Relaxed structures: MgCd2S2Se

One point defect at a time was put into MgCd2S2Se: S vacancy (site 1 of 4); S vacancy (site 3 of 4); S interstitial. The perfect cell has 36 atoms. Its lattice was held, and the atoms relaxed.

A neutral S vacancy (site 1 of 4) in MgCd2S2Se (Cm), 36-atom cell, relaxed in HSE06:
35
Lattice="7.6893 -6.2673 0.0055 7.6893 6.2673 0.0055 -2.5861 0 9.5889" pbc="T T T"
Mg 11.816 -2.108 0.454
Mg 4.115 0 0.46
Mg 11.816 2.108 0.454
Cd 8.248 -4.211 0.931
Cd 8.383 0 0.941
Cd 8.248 4.211 0.931
Se 8.126 -2.091 2.562
Se 0.42 0 2.583
Se 8.126 2.091 2.562
Se 4.421 0 3.035
Se 4.415 -4.168 3.062
Se 4.415 4.168 3.062
Cd 5.818 -2.071 3.868
Cd 13.495 0 3.865
Cd 5.818 2.071 3.868
Mg 9.92 -2.327 4.328
Mg 9.92 2.327 4.328
Mg 2.251 0 4.387
S 2.093 -2.023 5.779
S 2.093 2.023 5.779
S 6.371 -1.983 6.343
S 6.371 1.983 6.343
S -1.669 0 6.371
Cd 8.164 0 6.768
Cd 7.448 -4.213 6.952
Cd 7.448 4.213 6.952
Cd 11.111 0 7.191
Cd 4.051 -2.061 7.493
Cd 4.051 2.061 7.493
S 3.721 -4.199 8.857
S 3.721 4.199 8.857
S 3.768 0 8.97
S 0.311 -2.076 9.447
S 8.084 0 9.424
S 0.311 2.076 9.447

A neutral S vacancy (site 1 of 4) in MgCd2S2Se (Cm), 36-atom cell, relaxed in PBEsol:
35
Lattice="7.625 -6.2238 -0.0017 7.625 6.2238 -0.0017 -2.5734 0 9.516" pbc="T T T"
Mg 11.718 -2.093 0.442
Mg 4.082 0 0.443
Mg 11.718 2.093 0.442
Cd 8.179 -4.177 0.913
Cd 8.316 0 0.919
Cd 8.179 4.177 0.913
Se 8.055 -2.073 2.528
Se 0.406 0 2.549
Se 8.055 2.073 2.528
Se 4.39 0 3.008
Se 4.358 -4.147 3.052
Se 4.358 4.147 3.052
Cd 5.764 -2.066 3.824
Cd 13.382 0 3.818
Cd 5.764 2.066 3.824
Mg 9.807 -2.22 4.367
Mg 2.226 0 4.357
Mg 9.807 2.22 4.367
S 2.067 -2.019 5.752
S 2.067 2.019 5.752
S 6.332 -1.959 6.279
S -1.671 0 6.325
S 6.332 1.959 6.279
Cd 8.105 0 6.689
Cd 7.376 -4.187 6.885
Cd 7.376 4.187 6.885
Cd 11.018 0 7.12
Cd 4.028 -2.044 7.418
Cd 4.028 2.044 7.418
S 3.693 -4.175 8.76
S 3.693 4.175 8.76
S 3.744 0 8.88
S 8.002 0 9.308
S 0.287 -2.063 9.365
S 0.287 2.063 9.365

A neutral S vacancy (site 1 of 4) in MgCd2S2Se (Cm), 36-atom cell, relaxed in r2SCAN:
35
Lattice="7.6874 -6.2575 0.0034 7.6874 6.2575 0.0034 -2.588 0 9.5736" pbc="T T T"
Mg 11.814 -2.102 0.455
Mg 4.112 0 0.463
Mg 11.814 2.102 0.455
Cd 8.244 -4.204 0.919
Cd 8.382 0 0.924
Cd 8.244 4.204 0.919
Se 8.121 -2.085 2.554
Se 0.423 0 2.579
Se 8.121 2.085 2.554
Se 4.418 0 3.032
Se 4.409 -4.165 3.061
Se 4.409 4.165 3.061
Cd 5.816 -2.069 3.864
Cd 13.5 0 3.858
Cd 5.816 2.069 3.864
Mg 9.911 -2.308 4.327
Mg 9.911 2.308 4.327
Mg 2.25 0 4.381
S 2.089 -2.023 5.77
S 2.089 2.023 5.77
S 6.377 -1.968 6.339
S 6.377 1.968 6.339
S -1.683 0 6.372
Cd 8.191 0 6.737
Cd 7.441 -4.207 6.939
Cd 7.441 4.207 6.939
Cd 11.087 0 7.152
Cd 4.053 -2.058 7.477
Cd 4.053 2.058 7.477
S 3.714 -4.199 8.834
S 3.714 4.199 8.834
S 3.757 0 8.955
S 0.311 -2.074 9.434
S 8.081 0 9.395
S 0.311 2.074 9.434

A neutral S vacancy (site 3 of 4) in MgCd2S2Se (Cm), 36-atom cell, relaxed in HSE06:
35
Lattice="7.6893 -6.2673 0.0055 7.6893 6.2673 0.0055 -2.5861 0 9.5889" pbc="T T T"
Mg 4.113 0 0.421
Mg 11.802 2.089 0.426
Cd 8.03 4.178 0.44
Cd 8.158 -4.331 0.964
Mg 10.779 -2.089 1.009
Cd 8.158 0.153 0.964
Se 8.283 -2.089 2.472
Se 0.489 -0.18 2.467
Se 8.178 2.269 2.473
Se 4.498 -4.19 2.986
Se 4.498 0.012 2.986
Se 4.447 4.178 3.124
Cd 5.852 -2.089 3.776
Cd 13.593 0.007 3.792
Cd 5.904 2.082 3.787
Mg 2.31 0.03 4.354
Mg 9.999 2.059 4.359
Mg 9.969 -2.089 4.499
S 2.217 -2.089 5.629
S 9.898 -0.014 5.802
S 2.209 2.103 5.796
S 6.279 -2.089 6.287
S -1.396 -0.022 6.3
S 6.293 2.111 6.305
Cd 7.596 -4.185 6.928
Cd 7.596 0.007 6.928
Cd 7.685 4.178 6.873
Cd 3.982 -2.089 7.483
Cd 11.772 -0.412 7.671
Cd 4.083 2.501 7.665
S 3.719 -4.298 8.838
S 3.719 0.12 8.838
S 0.349 -2.089 9.387
S 7.937 0.03 9.459
S 0.248 2.059 9.453

A neutral S vacancy (site 3 of 4) in MgCd2S2Se (Cm), 36-atom cell, relaxed in PBEsol:
35
Lattice="7.625 -6.2238 -0.0017 7.625 6.2238 -0.0017 -2.5734 0 9.516" pbc="T T T"
Mg 4.08 -0.004 0.402
Mg 11.705 2.079 0.4
Cd 7.923 4.149 0.372
Cd 8.086 -4.304 0.951
Mg 10.682 -2.075 0.996
Cd 8.086 0.155 0.951
Se 8.192 -2.075 2.444
Se 0.483 -0.208 2.421
Se 8.108 2.283 2.419
Se 4.467 -4.166 2.96
Se 4.467 0.017 2.96
Se 4.414 4.149 3.116
Cd 5.8 -2.075 3.745
Cd 13.493 0.005 3.748
Cd 5.868 2.069 3.75
Mg 2.284 0.038 4.325
Mg 9.91 2.036 4.323
Mg 9.869 -2.075 4.475
S 2.201 -2.075 5.595
S 9.815 -0.011 5.785
S 2.19 2.085 5.787
S 6.227 -2.075 6.232
S -1.392 -0.028 6.252
S 6.233 2.103 6.25
Cd 7.623 4.149 6.806
Cd 7.518 -4.161 6.867
Cd 7.518 0.012 6.867
Cd 3.959 -2.075 7.426
Cd 11.679 -0.432 7.614
Cd 4.054 2.506 7.615
S 3.694 -4.276 8.745
S 3.694 0.127 8.745
S 0.304 -2.075 9.311
S 7.848 0.036 9.371
S 0.223 2.038 9.373

A neutral S vacancy (site 3 of 4) in MgCd2S2Se (Cm), 36-atom cell, relaxed in r2SCAN:
35
Lattice="7.6874 -6.2575 0.0034 7.6874 6.2575 0.0034 -2.588 0 9.5736" pbc="T T T"
Mg 4.11 -0.001 0.416
Mg 11.798 2.087 0.42
Cd 8.007 4.172 0.424
Cd 8.151 -4.329 0.95
Mg 10.765 -2.086 1.011
Cd 8.151 0.158 0.95
Se 8.281 -2.086 2.461
Se 0.494 -0.185 2.462
Se 8.181 2.271 2.466
Se 4.502 -4.186 2.976
Se 4.502 0.014 2.976
Se 4.451 4.172 3.115
Cd 5.858 -2.086 3.765
Cd 13.597 0.006 3.788
Cd 5.91 2.08 3.785
Mg 2.318 0.033 4.345
Mg 10.006 2.053 4.348
Mg 9.969 -2.086 4.486
S 2.218 -2.086 5.616
S 9.899 -0.014 5.793
S 2.211 2.1 5.789
S 6.277 -2.086 6.276
S -1.411 -0.026 6.301
S 6.277 2.112 6.305
Cd 7.592 -4.183 6.91
Cd 7.592 0.012 6.91
Cd 7.686 4.172 6.856
Cd 3.984 -2.086 7.471
Cd 11.758 -0.448 7.678
Cd 4.071 2.534 7.675
S 3.711 -4.3 8.812
S 3.711 0.128 8.812
S 0.334 -2.086 9.376
S 7.936 0.03 9.439
S 0.248 2.056 9.435

A neutral S interstitial in MgCd2S2Se (Cm), 36-atom cell, relaxed in HSE06:
37
Lattice="7.6893 -6.2673 0.0055 7.6893 6.2673 0.0055 -2.5861 0 9.5889" pbc="T T T"
Mg 11.773 -2.015 0.411
Mg 4.117 0.087 0.41
Mg 11.813 2.142 0.412
Cd 8.342 -4.123 0.899
Cd 8.351 0.03 0.89
Cd 8.321 4.229 0.934
Se 8.188 -2.04 2.493
Se 0.565 0.061 2.516
Se 8.315 2.113 2.51
S 11.762 -0.983 2.763
Se 4.145 3.014 2.78
Se 4.484 -4.042 2.963
Se 4.473 -0.033 2.976
Cd 5.919 -2.048 3.765
Cd 13.7 0.228 3.806
Cd 6.169 1.854 3.902
Mg 10.011 -2.008 4.295
Mg 2.337 0.09 4.37
Mg 10.061 2.134 4.378
S 2.127 -2.025 5.648
S 9.803 0.05 5.67
S 2.093 2.176 5.666
S 6.212 -2.034 6.273
S -1.478 0.017 6.283
S 6.237 2.147 6.367
Cd 7.528 -4.139 6.843
Cd 7.564 0.032 6.87
Cd 7.601 4.236 6.91
Cd 3.935 -2.027 7.451
Cd 11.607 0.043 7.467
Cd 3.895 2.156 7.457
S 3.754 -4.124 8.892
S 3.751 0.062 8.901
S 3.743 4.235 8.936
S 8.03 0.079 9.317
S 0.318 2.139 9.289
S 0.356 -2.021 9.399

A neutral S interstitial in MgCd2S2Se (Cm), 36-atom cell, relaxed in PBEsol:
37
Lattice="7.625 -6.2238 -0.0017 7.625 6.2238 -0.0017 -2.5734 0 9.516" pbc="T T T"
Mg 11.674 -2.002 0.398
Mg 4.074 0.101 0.4
Mg 11.707 2.123 0.394
Cd 8.263 -4.096 0.878
Cd 8.276 0.023 0.863
Cd 8.249 4.197 0.914
Se 8.13 -2.028 2.457
Se 0.566 0.059 2.484
Se 8.262 2.092 2.467
S 11.648 -0.955 2.723
Se 4.104 2.95 2.755
Se 4.462 -4.014 2.94
Se 4.445 -0.023 2.955
Cd 5.89 -2.029 3.731
Cd 13.592 0.204 3.758
Cd 6.145 1.859 3.873
Mg 9.942 -1.994 4.267
Mg 2.317 0.099 4.35
Mg 9.985 2.116 4.35
S 2.093 -2.009 5.615
S 9.707 0.047 5.636
S 2.056 2.169 5.64
S 6.144 -2.019 6.217
S -1.479 0.01 6.233
S 6.173 2.139 6.32
Cd 7.436 -4.114 6.774
Cd 7.479 0.033 6.8
Cd 7.525 4.209 6.855
Cd 3.892 -2.012 7.389
Cd 11.507 0.04 7.401
Cd 3.856 2.142 7.397
S 3.719 -4.095 8.808
S 3.715 0.063 8.819
S 3.713 4.204 8.856
S 7.941 0.074 9.227
S 0.288 2.134 9.208
S 0.335 -2.003 9.327

A neutral S interstitial in MgCd2S2Se (Cm), 36-atom cell, relaxed in r2SCAN:
37
Lattice="7.6874 -6.2575 0.0034 7.6874 6.2575 0.0034 -2.588 0 9.5736" pbc="T T T"
Mg 11.766 -2.012 0.414
Mg 4.11 0.089 0.415
Mg 11.805 2.14 0.413
Cd 8.338 -4.118 0.885
Cd 8.349 0.027 0.871
Cd 8.313 4.22 0.924
Se 8.199 -2.037 2.483
Se 0.572 0.06 2.509
Se 8.322 2.105 2.499
S 11.772 -0.966 2.751
Se 4.165 3.004 2.778
Se 4.489 -4.022 2.96
Se 4.475 -0.04 2.976
Cd 5.941 -2.042 3.763
Cd 13.71 0.236 3.798
Cd 6.186 1.839 3.903
Mg 10.029 -2.006 4.277
Mg 2.338 0.087 4.364
Mg 10.064 2.132 4.366
S 2.116 -2.023 5.637
S 9.794 0.048 5.651
S 2.081 2.174 5.65
S 6.198 -2.031 6.27
S -1.492 0.012 6.279
S 6.221 2.146 6.367
Cd 7.515 -4.137 6.823
Cd 7.556 0.032 6.848
Cd 7.593 4.229 6.899
Cd 3.921 -2.023 7.44
Cd 3.877 2.153 7.444
Cd 11.59 0.042 7.453
S 3.741 -4.118 8.879
S 3.736 0.063 8.89
S 3.73 4.228 8.923
S 8.027 0.08 9.292
S 0.315 2.136 9.269
S 0.352 -2.017 9.388
